Computed properties of PdZnPb2 (P-3m1)

PdZnPb2 was built from PdZnSn2 (P-3m1; itself made from SnCu by substitution) by replacing Sn by Pb.

Structure relaxed by PBE in the program VASP. Relaxed separately: the machine-learned potential PET-MAD-S 1.6.

Computing times, on virtual CPUs of a shared server
Method | k-points | One run
PBE (VASP) | 11×11×8 | 2.6 min on 1 CPU
PET-MAD-S 1.6 | n/a | under 1 s on 1 CPU
One run is the wall time to compute the 4-atom cell from scratch, at fixed geometry with those k-points, plus any analysis of its bands, orbitals and charges, which differs between methods.

The density of states is a broadened average over interpolated bands, and can be 20% or more from the value at the Fermi level itself. The Fermi velocity is from interpolated bands, which at times puts it 10 to 20% too low.

Property | Method and value
Formation energy (eV/atom) | PBE gives −0.127, PET-MAD-S 1.6 gives −0.175
Volume per atom (Å³) | PBE gives 24.08, PET-MAD-S 1.6 gives 23.17
Bulk modulus (GPa) | PET-MAD-S 1.6 gives 61
Density of states at E_F (states/eV per atom) | PBE gives 0.42
Mean Fermi velocity (10⁵ m/s) | PBE gives 9.5

It has no band gap in PBE, and the states at the Fermi level are mainly Pb p and Pd d.

At 0 K, PET-MAD-S 1.6 finds no imaginary vibration in a supercell of 32 atoms.

The crystal is trigonal (P-3m1). Its primitive cell in extended XYZ format, in Å:
4
Lattice="3.9693 0 -2.2917 -3.9693 0 -2.2917 0 5.2937 0" pbc="T T T"
Zn 0 0 0
Pd 0 2.647 0
Pb -1.323 1.451 -2.292
Pb 1.323 3.843 -2.292